Relaxed structures from a DFT study of interstitial Fe in RuSi (P213)

They can include metastable forms and reference structures, such as a clean host or a free molecule. Learned potentials proposed many of the starting structures, and made any amorphous part.

A periodic cell (FeRu36Si36, charge +2), relaxed in r2SCAN:
73
Lattice="0 -4.7051 -9.4102 -9.4102 0 4.7051 -4.7051 9.4102 0" pbc="T T T"
Ru -5.275 2.916 -7.633
Si -2.781 -2.745 -7.483
Si -5.096 -4.279 -6.683
Si -5.105 0.428 -6.655
Si -5.145 5.118 -6.664
Ru -7.579 -0.574 -6.497
Ru -2.887 -0.518 -6.521
Ru -7.599 4.175 -6.488
Ru -6.479 -2.93 -5.299
Ru -1.791 -2.889 -5.291
Ru -11.2 1.761 -5.293
Ru -6.5 1.795 -5.276
Si -9.011 -1.922 -5.156
Si -4.259 -1.898 -5.155
Si -8.961 2.743 -5.149
Si -4.324 2.736 -5.091
Si -11.312 4.039 -4.601
Si -11.36 -0.423 -4.31
Si -6.616 -0.382 -4.309
Si -1.93 -0.387 -4.306
Si -6.593 4.304 -4.298
Ru -8.827 -4.151 -4.2
Ru -4.144 0.55 -4.155
Ru -8.841 0.564 -4.162
Ru -8.803 5.277 -4.144
Ru -4.167 5.272 -4.141
Fe -11.05 5.371 -3.062
Ru -9.99 -1.789 -2.924
Ru -5.279 -1.773 -2.936
Ru -9.921 2.909 -2.922
Ru -5.259 2.884 -2.904
Ru -5.286 7.622 -2.929
Si -7.698 -2.488 -2.796
Si -7.467 1.932 -2.76
Si -2.768 1.944 -2.784
Si -12.183 1.955 -2.762
Si -7.45 6.665 -2.788
Si -9.844 0.458 -1.958
Si -5.115 0.437 -1.939
Si -5.104 5.115 -1.936
Ru -2.924 -0.552 -1.809
Ru -7.635 -0.479 -1.765
Ru -7.519 4.124 -1.762
Ru -2.9 4.148 -1.809
Ru -12.41 4.106 -1.721
Si -9.52 5.159 -1.698
Ru -11.191 1.815 -0.564
Ru -1.782 1.796 -0.579
Ru -11.204 6.528 -0.563
Ru -6.494 6.508 -0.566
Ru -6.482 1.789 -0.539
Si -9.001 -1.913 -0.396
Si -8.977 2.755 -0.422
Si -4.279 2.77 -0.426
Si -8.973 7.498 -0.394
Si -4.317 7.486 -0.439
Si -6.64 -0.411 0.427
Si -11.37 4.295 0.433
Si -6.594 4.309 0.439
Si -6.623 9.006 0.39
Ru -4.119 0.568 0.549
Ru -4.13 5.283 0.542
Ru -8.864 0.578 0.552
Ru -8.821 5.257 0.586
Ru -9.966 2.916 1.783
Ru -5.234 2.916 1.794
Ru -9.941 7.608 1.784
Si -7.457 1.941 1.9
Si -12.156 6.623 1.877
Si -7.46 6.673 1.932
Si -9.848 0.404 2.751
Si -9.798 5.095 2.774
Ru -12.34 8.822 2.809

A periodic cell (FeRu36Si36, charge +4), relaxed in r2SCAN:
73
Lattice="0 -4.7051 -9.4102 -9.4102 0 4.7051 -4.7051 9.4102 0" pbc="T T T"
Ru -5.245 2.897 -7.621
Si -2.759 -2.773 -7.492
Si -5.123 0.418 -6.659
Si -5.128 5.12 -6.671
Si -5.162 -4.312 -6.597
Ru -2.839 -0.48 -6.57
Ru -7.608 -0.529 -6.5
Ru -7.595 4.118 -6.54
Ru -6.862 -2.923 -5.491
Ru -1.813 -2.897 -5.279
Si -4.142 -1.794 -5.284
Ru -11.23 1.793 -5.26
Ru -6.475 1.763 -5.255
Si -8.999 2.682 -5.212
Si -4.252 2.75 -5.154
Si -9.095 -1.854 -5.138
Si -6.406 4.231 -4.415
Si -11.349 -0.402 -4.3
Si -1.915 -0.398 -4.302
Si -11.411 4.201 -4.287
Ru -8.889 -4.136 -4.175
Si -6.641 -0.46 -4.227
Ru -4.133 0.54 -4.154
Ru -8.839 0.556 -4.158
Ru -8.633 4.896 -4.159
Ru -4.138 5.267 -4.18
Fe -5.391 -2.984 -4.015
Ru -9.981 -1.798 -2.922
Ru -9.941 2.875 -2.921
Ru -5.222 2.894 -2.89
Ru -5.309 7.577 -2.906
Si -7.453 1.938 -2.772
Si -12.184 1.964 -2.795
Si -2.753 1.96 -2.793
Si -7.496 6.558 -2.758
Si -7.568 -2.76 -2.716
Ru -5.217 -1.572 -2.518
Si -9.82 0.42 -1.945
Si -4.993 0.675 -1.872
Si -5.112 5.123 -1.948
Ru -7.635 -0.559 -1.785
Ru -2.878 -0.572 -1.785
Ru -7.612 4.129 -1.758
Ru -12.299 4.179 -1.816
Ru -2.903 4.16 -1.792
Si -9.823 5.06 -1.845
Ru -11.213 1.816 -0.585
Ru -1.812 1.795 -0.579
Ru -6.508 1.821 -0.531
Ru -11.195 6.518 -0.537
Ru -6.504 6.487 -0.545
Si -9.026 -1.911 -0.401
Si -9.01 2.753 -0.433
Si -4.264 2.803 -0.368
Si -4.318 7.455 -0.43
Si -8.904 7.466 -0.294
Si -6.663 -0.409 0.425
Si -11.348 4.294 0.411
Si -6.619 4.3 0.438
Si -6.617 8.992 0.409
Ru -8.902 0.53 0.536
Ru -4.144 0.554 0.576
Ru -8.848 5.255 0.579
Ru -4.153 5.261 0.55
Si -7.545 2.04 1.702
Ru -9.978 2.915 1.781
Ru -5.239 2.885 1.834
Ru -9.997 7.618 1.813
Si -12.205 6.631 1.938
Si -7.441 6.621 1.933
Si -9.845 0.405 2.756
Si -9.834 5.123 2.77
Ru -12.363 8.816 2.917

A periodic cell (FeRu36Si36), relaxed in r2SCAN:
73
Lattice="0 -4.7051 -9.4102 -9.4102 0 4.7051 -4.7051 9.4102 0" pbc="T T T"
Ru -5.29 2.906 -7.626
Si -2.78 -2.737 -7.487
Si -5.093 -4.279 -6.685
Si -5.102 0.427 -6.659
Si -5.157 5.112 -6.66
Ru -7.579 -0.571 -6.497
Ru -2.878 -0.51 -6.519
Ru -7.6 4.172 -6.484
Ru -6.456 -2.935 -5.304
Ru -1.799 -2.884 -5.296
Ru -11.201 1.777 -5.306
Ru -6.505 1.79 -5.274
Si -8.992 -1.943 -5.151
Si -4.259 -1.902 -5.168
Si -8.962 2.738 -5.155
Si -4.334 2.735 -5.083
Si -11.293 4.079 -4.608
Si -11.348 -0.409 -4.314
Si -6.616 -0.386 -4.305
Si -1.932 -0.374 -4.304
Si -6.602 4.308 -4.284
Ru -8.846 -4.166 -4.186
Ru -8.843 0.556 -4.179
Ru -4.148 0.559 -4.156
Ru -8.816 5.265 -4.151
Ru -4.201 5.251 -4.135
Ru -5.26 -1.792 -2.972
Fe -11.058 5.344 -2.996
Ru -9.987 -1.786 -2.923
Ru -9.91 2.9 -2.932
Ru -5.265 2.869 -2.899
Ru -5.294 7.629 -2.938
Si -7.687 -2.485 -2.783
Si -7.476 1.923 -2.757
Si -2.764 1.942 -2.788
Si -12.169 1.955 -2.769
Si -7.459 6.675 -2.799
Si -5.128 0.415 -1.954
Si -9.848 0.477 -1.966
Si -5.105 5.108 -1.927
Ru -7.649 -0.454 -1.773
Ru -2.921 -0.541 -1.806
Ru -7.509 4.118 -1.757
Ru -2.897 4.15 -1.808
Ru -12.434 4.094 -1.731
Si -9.492 5.191 -1.69
Ru -11.19 1.831 -0.554
Ru -1.78 1.8 -0.575
Ru -6.494 6.516 -0.579
Ru -6.473 1.782 -0.538
Ru -11.221 6.519 -0.506
Si -8.988 -1.923 -0.397
Si -8.977 2.765 -0.414
Si -4.275 2.766 -0.43
Si -8.981 7.49 -0.407
Si -4.315 7.493 -0.436
Si -6.656 -0.425 0.425
Si -11.383 4.293 0.43
Si -6.583 4.316 0.439
Si -6.618 9.005 0.387
Ru -4.123 5.289 0.535
Ru -8.868 0.585 0.559
Ru -4.111 0.568 0.55
Ru -8.806 5.248 0.582
Ru -9.965 2.925 1.789
Ru -5.235 2.911 1.783
Ru -9.925 7.618 1.783
Si -7.451 1.941 1.903
Si -12.152 6.622 1.854
Si -7.471 6.671 1.935
Si -9.844 0.406 2.759
Si -9.793 5.101 2.775
Ru -12.345 8.822 2.801

A periodic cell (FeRu36Si36, atomic moments summing to 2 μB), relaxed in r2SCAN:
73
Lattice="0 -4.7051 -9.4102 -9.4102 0 4.7051 -4.7051 9.4102 0" pbc="T T T"
Ru -5.28 2.894 -7.622
Si -2.775 -2.74 -7.483
Si -5.086 -4.28 -6.678
Si -5.105 0.427 -6.656
Si -5.153 5.109 -6.664
Ru -7.582 -0.565 -6.505
Ru -2.891 -0.517 -6.518
Ru -7.593 4.165 -6.494
Ru -6.464 -2.921 -5.311
Ru -1.785 -2.889 -5.293
Ru -11.196 1.77 -5.306
Ru -6.503 1.788 -5.271
Si -8.998 -1.939 -5.155
Si -4.264 -1.906 -5.147
Si -4.335 2.723 -5.073
Si -8.96 2.754 -5.131
Si -11.283 4.058 -4.621
Si -11.351 -0.413 -4.314
Si -6.622 -0.39 -4.31
Si -1.936 -0.388 -4.304
Si -6.599 4.309 -4.295
Ru -8.862 -4.172 -4.2
Ru -8.843 0.556 -4.176
Ru -8.793 5.292 -4.157
Ru -4.152 0.55 -4.14
Ru -4.182 5.257 -4.133
Fe -11.091 5.336 -3.023
Ru -9.987 -1.782 -2.929
Ru -5.273 -1.772 -2.943
Ru -9.919 2.869 -2.912
Ru -5.265 2.881 -2.898
Ru -5.289 7.628 -2.934
Si -7.697 -2.478 -2.811
Si -7.479 1.932 -2.758
Si -2.76 1.944 -2.787
Si -12.176 1.953 -2.758
Si -7.454 6.675 -2.789
Si -9.851 0.474 -1.963
Si -5.117 0.425 -1.938
Si -5.104 5.114 -1.929
Ru -7.641 -0.465 -1.773
Ru -2.913 -0.541 -1.798
Ru -7.501 4.125 -1.756
Ru -2.9 4.15 -1.81
Ru -12.431 4.088 -1.702
Si -9.499 5.179 -1.719
Ru -1.786 1.806 -0.58
Ru -6.488 6.517 -0.572
Ru -11.203 1.813 -0.537
Ru -6.477 1.782 -0.54
Ru -11.227 6.527 -0.537
Si -8.993 -1.921 -0.4
Si -8.985 2.762 -0.429
Si -4.279 2.769 -0.429
Si -8.989 7.497 -0.411
Si -4.308 7.498 -0.433
Si -6.647 -0.418 0.419
Si -11.369 4.296 0.43
Si -6.588 4.317 0.44
Si -6.61 9.008 0.394
Ru -4.125 5.286 0.534
Ru -8.866 0.585 0.552
Ru -4.109 0.57 0.553
Ru -8.816 5.261 0.573
Ru -9.96 2.924 1.785
Ru -5.236 2.914 1.785
Ru -9.932 7.614 1.779
Si -7.452 1.945 1.902
Si -12.155 6.625 1.864
Si -7.465 6.668 1.933
Si -9.841 0.406 2.759
Si -9.793 5.103 2.768
Ru -12.334 8.826 2.793

A periodic cell (FeRu36Si36, charge -2), relaxed in r2SCAN:
73
Lattice="0 -4.7051 -9.4102 -9.4102 0 4.7051 -4.7051 9.4102 0" pbc="T T T"
Ru -5.267 2.881 -7.642
Si -2.799 -2.76 -7.498
Si -5.069 -4.371 -6.708
Si -5.157 0.398 -6.682
Si -5.15 5.098 -6.686
Ru -7.55 -0.547 -6.556
Ru -2.941 -0.552 -6.482
Ru -7.587 4.147 -6.539
Ru -6.406 -3.028 -5.374
Ru -1.802 -2.921 -5.287
Si -9.306 -1.887 -5.331
Ru -11.17 1.781 -5.257
Ru -6.456 1.903 -5.281
Si -4.268 -1.989 -5.113
Si -8.971 2.781 -5.102
Si -4.271 2.796 -5.086
Si -11.377 -0.4 -4.279
Si -1.938 -0.425 -4.294
Si -6.425 -0.124 -4.269
Si -11.357 4.245 -4.339
Si -6.614 4.284 -4.311
Ru -8.892 -4.219 -4.209
Ru -8.821 5.201 -4.161
Fe -7.674 -1.743 -4.078
Ru -8.849 0.571 -4.098
Ru -4.136 0.556 -4.138
Ru -4.173 5.257 -4.145
Ru -5.22 -1.853 -2.877
Ru -10.003 -1.757 -2.928
Ru -9.988 2.912 -2.894
Ru -5.268 2.89 -2.871
Ru -5.288 7.593 -2.918
Si -12.187 1.923 -2.769
Si -7.481 1.947 -2.755
Si -2.804 1.957 -2.787
Si -7.5 6.617 -2.774
Si -7.538 -3.004 -2.461
Si -9.858 0.424 -1.909
Si -5.112 0.371 -1.91
Si -9.792 5.117 -1.936
Si -5.116 5.102 -1.938
Ru -7.649 -0.593 -1.775
Ru -2.906 -0.594 -1.803
Ru -12.324 4.13 -1.792
Ru -7.601 4.125 -1.784
Ru -2.902 4.176 -1.793
Ru -6.517 1.749 -0.554
Ru -1.903 1.742 -0.609
Ru -11.23 1.79 -0.553
Ru -6.49 6.472 -0.575
Si -4.297 2.734 -0.452
Ru -11.167 6.43 -0.458
Si -9.022 -1.937 -0.386
Si -9.004 2.753 -0.42
Si -8.97 7.422 -0.435
Si -4.292 7.492 -0.434
Si -6.653 -0.461 0.432
Si -11.383 4.25 0.445
Si -6.62 4.27 0.431
Si -6.628 8.96 0.387
Ru -4.146 0.501 0.523
Ru -4.139 5.268 0.545
Ru -8.864 0.547 0.565
Ru -8.819 5.231 0.556
Ru -5.214 2.861 1.744
Ru -9.986 2.894 1.786
Ru -9.917 7.556 1.786
Si -7.437 1.925 1.896
Si -12.148 6.592 1.939
Si -7.452 6.617 1.923
Si -9.809 0.366 2.79
Si -9.784 5.121 2.765
Ru -12.282 8.794 2.841

A periodic cell (FeRu36Si36, charge -4), relaxed in r2SCAN:
73
Lattice="0 -4.7051 -9.4102 -9.4102 0 4.7051 -4.7051 9.4102 0" pbc="T T T"
Ru -5.255 2.886 -7.648
Si -2.796 -2.767 -7.503
Si -5.058 -4.374 -6.712
Si -5.171 0.389 -6.677
Si -5.15 5.114 -6.696
Ru -7.517 -0.562 -6.576
Ru -7.575 4.145 -6.56
Ru -2.944 -0.552 -6.479
Ru -6.394 -3.039 -5.376
Ru -1.807 -2.911 -5.277
Si -9.318 -1.889 -5.325
Ru -11.183 1.795 -5.257
Ru -6.45 1.93 -5.285
Si -4.26 -2 -5.118
Si -8.968 2.781 -5.106
Si -4.269 2.797 -5.072
Si -11.367 -0.401 -4.274
Si -1.943 -0.43 -4.292
Si -6.433 -0.113 -4.278
Si -11.347 4.238 -4.344
Si -6.607 4.276 -4.322
Ru -8.869 -4.235 -4.225
Ru -8.818 5.179 -4.176
Fe -7.679 -1.739 -4.082
Ru -8.864 0.581 -4.112
Ru -4.145 0.553 -4.133
Ru -4.181 5.259 -4.139
Ru -5.201 -1.883 -2.901
Ru -10.012 -1.774 -2.905
Ru -9.99 2.911 -2.885
Ru -5.261 2.898 -2.853
Ru -5.284 7.598 -2.912
Si -12.192 1.933 -2.761
Si -7.48 1.945 -2.751
Si -2.817 1.968 -2.795
Si -7.501 6.604 -2.776
Si -7.558 -2.985 -2.45
Si -5.141 0.345 -1.913
Si -9.856 0.427 -1.919
Si -9.797 5.131 -1.941
Si -5.115 5.107 -1.933
Ru -2.915 -0.614 -1.806
Ru -7.635 -0.538 -1.773
Ru -12.331 4.137 -1.774
Ru -7.607 4.133 -1.784
Ru -2.898 4.194 -1.784
Ru -1.926 1.74 -0.628
Ru -6.486 6.467 -0.572
Ru -11.234 1.783 -0.548
Ru -6.52 1.763 -0.54
Si -4.293 2.725 -0.462
Si -9.015 -1.926 -0.395
Si -9.009 2.759 -0.416
Ru -11.191 6.42 -0.445
Si -8.987 7.408 -0.443
Si -4.284 7.49 -0.436
Si -6.658 -0.457 0.43
Si -6.617 4.258 0.437
Si -6.622 8.962 0.377
Ru -4.146 0.486 0.512
Si -11.391 4.254 0.457
Ru -8.87 0.554 0.573
Ru -8.809 5.232 0.562
Ru -4.135 5.266 0.554
Ru -5.189 2.847 1.744
Ru -10 2.901 1.789
Ru -9.926 7.56 1.788
Si -7.43 1.924 1.898
Si -12.147 6.593 1.936
Si -7.438 6.611 1.921
Si -9.808 0.371 2.802
Si -9.764 5.118 2.788
Ru -12.285 8.798 2.833

A periodic cell (FeRu36Si36, charge -3, atomic moments summing to 1 μB), relaxed in r2SCAN:
73
Lattice="0 -4.7051 -9.4102 -9.4102 0 4.7051 -4.7051 9.4102 0" pbc="T T T"
Ru -5.262 2.884 -7.644
Si -2.799 -2.764 -7.5
Si -5.065 -4.372 -6.708
Si -5.163 0.394 -6.68
Si -5.15 5.104 -6.689
Ru -7.537 -0.554 -6.563
Ru -2.944 -0.552 -6.481
Ru -7.582 4.146 -6.547
Ru -6.401 -3.03 -5.373
Ru -1.805 -2.917 -5.281
Si -9.313 -1.893 -5.33
Ru -11.178 1.788 -5.257
Ru -6.452 1.915 -5.283
Si -4.265 -1.993 -5.114
Si -8.97 2.781 -5.105
Si -4.27 2.797 -5.081
Si -11.373 -0.4 -4.279
Si -1.939 -0.428 -4.295
Si -6.43 -0.117 -4.268
Si -11.352 4.243 -4.34
Si -6.612 4.281 -4.315
Ru -8.882 -4.227 -4.213
Ru -8.82 5.193 -4.165
Fe -7.681 -1.739 -4.078
Ru -8.854 0.58 -4.105
Ru -4.139 0.555 -4.136
Ru -4.175 5.258 -4.143
Ru -5.216 -1.863 -2.888
Ru -10.013 -1.766 -2.921
Ru -9.989 2.912 -2.89
Ru -5.265 2.894 -2.865
Ru -5.285 7.594 -2.916
Si -12.189 1.926 -2.766
Si -7.481 1.948 -2.754
Si -2.81 1.961 -2.792
Si -7.499 6.611 -2.776
Si -7.541 -2.996 -2.456
Si -9.857 0.423 -1.916
Si -5.122 0.362 -1.911
Si -9.793 5.121 -1.937
Si -5.115 5.105 -1.936
Ru -7.641 -0.57 -1.77
Ru -2.91 -0.605 -1.806
Ru -12.326 4.133 -1.784
Ru -7.601 4.129 -1.784
Ru -2.901 4.183 -1.788
Ru -1.915 1.738 -0.622
Ru -11.231 1.786 -0.553
Ru -6.487 6.47 -0.573
Ru -6.518 1.755 -0.549
Si -4.295 2.731 -0.457
Ru -11.176 6.424 -0.453
Si -9.018 -1.934 -0.39
Si -9.006 2.755 -0.42
Si -8.977 7.416 -0.438
Si -4.288 7.492 -0.435
Si -6.655 -0.459 0.432
Si -11.386 4.251 0.449
Si -6.617 4.266 0.434
Si -6.625 8.96 0.381
Ru -4.146 0.493 0.518
Ru -4.138 5.268 0.548
Ru -8.866 0.55 0.569
Ru -8.813 5.231 0.559
Ru -5.204 2.855 1.744
Ru -9.992 2.897 1.786
Ru -9.922 7.558 1.787
Si -7.435 1.925 1.898
Si -12.149 6.594 1.939
Si -7.446 6.614 1.924
Si -9.809 0.367 2.795
Si -9.776 5.12 2.775
Ru -12.283 8.798 2.838

A periodic cell (FeRu36Si36, charge -1, atomic moments summing to 1 μB), relaxed in r2SCAN:
73
Lattice="0 -4.7051 -9.4102 -9.4102 0 4.7051 -4.7051 9.4102 0" pbc="T T T"
Ru -5.282 2.891 -7.623
Si -2.773 -2.74 -7.484
Si -5.082 -4.281 -6.679
Si -5.107 0.426 -6.656
Si -5.156 5.108 -6.663
Ru -7.574 -0.568 -6.5
Ru -2.89 -0.515 -6.52
Ru -7.588 4.165 -6.494
Ru -6.457 -2.928 -5.313
Ru -1.787 -2.885 -5.293
Ru -11.202 1.776 -5.313
Ru -6.503 1.789 -5.269
Si -8.994 -1.939 -5.153
Si -4.26 -1.91 -5.149
Si -4.338 2.724 -5.072
Si -8.965 2.759 -5.137
Si -11.285 4.072 -4.617
Si -11.346 -0.407 -4.317
Si -6.624 -0.387 -4.3
Si -1.936 -0.388 -4.306
Si -6.601 4.311 -4.29
Ru -8.86 -4.17 -4.194
Ru -8.849 0.562 -4.194
Ru -8.794 5.28 -4.158
Ru -4.151 0.553 -4.143
Ru -4.199 5.247 -4.13
Ru -5.262 -1.779 -2.958
Fe -11.092 5.338 -3.003
Ru -9.986 -1.78 -2.929
Ru -9.92 2.869 -2.914
Ru -5.266 2.874 -2.895
Ru -5.29 7.63 -2.938
Si -7.692 -2.468 -2.794
Si -7.482 1.924 -2.757
Si -2.759 1.942 -2.787
Si -12.173 1.95 -2.759
Si -7.457 6.675 -2.794
Si -9.853 0.484 -1.972
Si -5.124 0.417 -1.944
Si -5.106 5.109 -1.927
Ru -2.913 -0.542 -1.798
Ru -7.655 -0.438 -1.776
Ru -7.498 4.121 -1.761
Ru -2.901 4.151 -1.81
Ru -12.437 4.084 -1.705
Si -9.492 5.191 -1.713
Ru -1.785 1.806 -0.578
Ru -6.486 6.516 -0.577
Ru -11.202 1.815 -0.534
Ru -6.472 1.781 -0.536
Ru -11.243 6.509 -0.514
Si -8.982 -1.923 -0.401
Si -8.985 2.769 -0.425
Si -4.275 2.766 -0.429
Si -8.994 7.486 -0.416
Si -4.306 7.499 -0.433
Si -6.658 -0.427 0.417
Si -11.375 4.293 0.431
Si -6.58 4.313 0.436
Si -6.61 9.006 0.393
Ru -4.124 5.286 0.533
Ru -8.868 0.591 0.559
Ru -4.107 0.569 0.552
Ru -8.796 5.248 0.568
Ru -9.963 2.929 1.786
Ru -5.232 2.913 1.786
Ru -9.927 7.622 1.778
Si -7.449 1.944 1.904
Si -12.151 6.624 1.851
Si -7.469 6.664 1.936
Si -9.842 0.407 2.761
Si -9.783 5.109 2.768
Ru -12.34 8.827 2.792

A periodic cell (FeRu36Si36, charge +1, atomic moments summing to 1 μB), relaxed in r2SCAN:
73
Lattice="0 -4.7051 -9.4102 -9.4102 0 4.7051 -4.7051 9.4102 0" pbc="T T T"
Ru -5.283 2.91 -7.63
Si -2.78 -2.741 -7.484
Si -5.095 -4.281 -6.683
Si -5.104 0.426 -6.657
Si -5.15 5.114 -6.661
Ru -7.582 -0.567 -6.5
Ru -2.883 -0.514 -6.52
Ru -7.601 4.172 -6.487
Ru -6.467 -2.927 -5.313
Ru -1.795 -2.889 -5.291
Ru -11.198 1.768 -5.299
Ru -6.501 1.793 -5.275
Si -8.999 -1.936 -5.154
Si -4.266 -1.9 -5.159
Si -8.961 2.74 -5.151
Si -4.329 2.733 -5.085
Si -11.306 4.055 -4.609
Si -11.354 -0.417 -4.312
Si -6.617 -0.387 -4.311
Si -1.932 -0.382 -4.304
Si -6.598 4.304 -4.293
Ru -8.842 -4.163 -4.192
Ru -8.84 0.56 -4.168
Ru -4.145 0.556 -4.151
Ru -8.804 5.272 -4.145
Ru -4.181 5.263 -4.138
Ru -5.267 -1.77 -2.954
Fe -11.048 5.355 -3.038
Ru -9.987 -1.787 -2.925
Ru -9.914 2.902 -2.926
Ru -5.261 2.881 -2.901
Ru -5.29 7.624 -2.933
Si -7.692 -2.492 -2.788
Si -7.468 1.93 -2.761
Si -2.763 1.943 -2.785
Si -12.177 1.957 -2.767
Si -7.456 6.67 -2.789
Si -9.845 0.466 -1.962
Si -5.117 0.428 -1.944
Si -5.103 5.114 -1.932
Ru -7.638 -0.469 -1.77
Ru -2.918 -0.545 -1.803
Ru -7.512 4.124 -1.759
Ru -2.897 4.15 -1.81
Ru -12.424 4.098 -1.719
Si -9.513 5.16 -1.687
Ru -11.191 1.822 -0.56
Ru -1.782 1.799 -0.576
Ru -6.494 6.512 -0.57
Ru -6.479 1.788 -0.542
Ru -11.218 6.523 -0.537
Si -8.996 -1.917 -0.398
Si -8.975 2.758 -0.417
Si -4.278 2.77 -0.428
Si -8.983 7.495 -0.405
Si -4.316 7.49 -0.439
Si -6.643 -0.414 0.424
Si -11.373 4.294 0.433
Si -6.59 4.313 0.441
Si -6.622 9.007 0.392
Ru -4.128 5.286 0.536
Ru -8.865 0.58 0.553
Ru -4.116 0.57 0.551
Ru -8.815 5.257 0.586
Ru -9.963 2.919 1.786
Ru -5.236 2.913 1.787
Ru -9.936 7.611 1.781
Si -7.456 1.944 1.9
Si -12.156 6.623 1.87
Si -7.464 6.673 1.933
Si -9.844 0.405 2.756
Si -9.798 5.098 2.773
Ru -12.341 8.824 2.802

A periodic cell (FeRu36Si36, charge +3, atomic moments summing to 1 μB), relaxed in r2SCAN:
73
Lattice="0 -4.7051 -9.4102 -9.4102 0 4.7051 -4.7051 9.4102 0" pbc="T T T"
Ru -5.244 2.897 -7.621
Si -2.761 -2.767 -7.492
Si -5.117 0.416 -6.656
Si -5.124 5.12 -6.668
Si -5.154 -4.307 -6.59
Ru -2.84 -0.479 -6.571
Ru -7.611 -0.531 -6.5
Ru -7.594 4.116 -6.542
Ru -6.875 -2.929 -5.502
Ru -1.813 -2.898 -5.28
Si -4.139 -1.8 -5.28
Ru -11.229 1.789 -5.266
Ru -6.473 1.763 -5.261
Si -9 2.686 -5.201
Si -4.25 2.746 -5.154
Si -9.094 -1.857 -5.133
Si -6.398 4.232 -4.424
Si -11.353 -0.404 -4.3
Si -1.915 -0.401 -4.305
Si -11.412 4.204 -4.288
Ru -8.893 -4.138 -4.171
Si -6.637 -0.457 -4.232
Ru -4.13 0.537 -4.159
Ru -8.835 0.555 -4.155
Ru -4.142 5.261 -4.183
Ru -8.611 4.897 -4.147
Fe -5.394 -2.992 -4.011
Ru -9.983 -1.798 -2.92
Ru -9.948 2.873 -2.917
Ru -5.227 2.886 -2.898
Ru -5.306 7.576 -2.913
Si -7.451 1.938 -2.769
Si -12.189 1.965 -2.795
Si -2.759 1.955 -2.791
Si -7.5 6.574 -2.757
Si -7.571 -2.757 -2.711
Ru -5.249 -1.55 -2.515
Si -5.115 5.118 -1.956
Si -9.825 0.421 -1.943
Si -4.985 0.667 -1.872
Ru -7.642 -0.552 -1.779
Ru -2.871 -0.573 -1.777
Ru -7.605 4.131 -1.754
Ru -12.297 4.18 -1.815
Ru -2.901 4.16 -1.796
Si -9.821 5.058 -1.849
Ru -11.215 1.817 -0.583
Ru -1.81 1.795 -0.58
Ru -6.501 1.823 -0.527
Ru -11.195 6.519 -0.528
Ru -6.502 6.484 -0.548
Si -9.026 -1.914 -0.403
Si -9.011 2.754 -0.437
Si -4.264 2.804 -0.37
Si -4.32 7.456 -0.432
Si -8.911 7.471 -0.296
Si -6.662 -0.405 0.426
Si -11.349 4.295 0.411
Si -6.616 4.3 0.441
Si -6.62 8.992 0.413
Ru -8.907 0.53 0.535
Ru -4.153 5.262 0.547
Ru -4.143 0.556 0.577
Ru -8.847 5.256 0.577
Si -7.536 2.035 1.697
Ru -9.98 2.913 1.778
Ru -5.235 2.889 1.834
Ru -9.995 7.622 1.815
Si -12.208 6.633 1.934
Si -7.439 6.619 1.931
Si -9.846 0.397 2.756
Si -9.833 5.122 2.769
Ru -12.363 8.816 2.914

A periodic cell (FeRu36Si36, charge -2), relaxed in r2SCAN:
73
Lattice="0 -4.7051 -9.4102 -9.4102 0 4.7051 -4.7051 9.4102 0" pbc="T T T"
Si -2.404 -2.902 -7.713
Ru -5.264 2.871 -7.631
Si -5.09 0.411 -6.689
Si -5.295 -4.618 -6.6
Ru -2.82 -0.501 -6.557
Si -5.068 5.062 -6.644
Fe -4.053 -2.97 -6.481
Ru -7.612 -0.501 -6.537
Ru -7.574 4.113 -6.484
Ru -1.745 -2.983 -5.29
Ru -6.537 -2.906 -5.254
Ru -11.184 1.763 -5.264
Ru -6.45 1.769 -5.269
Si -8.897 -1.971 -5.163
Si -8.975 2.735 -5.143
Si -4.267 2.763 -5.117
Si -4.205 -1.72 -4.847
Si -11.333 -0.415 -4.28
Si -6.64 -0.432 -4.31
Si -1.884 -0.42 -4.326
Si -6.608 4.249 -4.284
Si -11.336 4.273 -4.304
Ru -8.823 -4.218 -4.157
Ru -8.81 0.571 -4.161
Ru -4.106 5.213 -4.163
Ru -8.81 5.271 -4.177
Ru -4.112 0.569 -4.133
Ru -9.835 -1.799 -2.975
Ru -9.959 2.901 -2.942
Ru -5.252 2.897 -2.902
Ru -5.238 7.569 -2.949
Si -7.473 -2.756 -2.819
Ru -5.282 -1.768 -2.846
Si -12.145 1.877 -2.786
Si -7.463 1.945 -2.789
Si -2.713 1.928 -2.79
Si -7.447 6.621 -2.781
Si -9.817 0.411 -1.971
Si -9.821 5.105 -1.965
Si -5.084 0.424 -1.877
Si -5.081 5.096 -1.933
Ru -2.849 -0.57 -1.826
Ru -7.607 -0.546 -1.789
Ru -12.299 4.101 -1.817
Ru -2.862 4.108 -1.804
Ru -7.617 4.165 -1.839
Ru -11.16 1.79 -0.56
Ru -6.544 1.801 -0.59
Ru -1.725 1.781 -0.599
Ru -11.224 6.464 -0.607
Ru -6.492 6.506 -0.595
Si -4.302 2.748 -0.455
Si -9.011 7.483 -0.457
Si -8.96 -1.977 -0.441
Si -8.954 2.745 -0.438
Si -4.278 7.455 -0.423
Si -6.675 4.337 0.332
Si -6.613 -0.424 0.383
Si -11.309 4.264 0.382
Si -6.621 8.954 0.374
Ru -4.153 0.509 0.465
Ru -8.853 5.261 0.493
Ru -4.151 5.265 0.501
Ru -8.83 0.528 0.557
Ru -5.356 2.981 1.674
Ru -10.003 7.488 1.741
Ru -9.925 2.885 1.771
Si -7.491 1.965 1.916
Si -12.195 6.585 1.938
Si -7.472 6.605 1.93
Si -9.814 0.365 2.739
Si -9.823 5.098 2.735
Ru -12.317 8.82 2.882
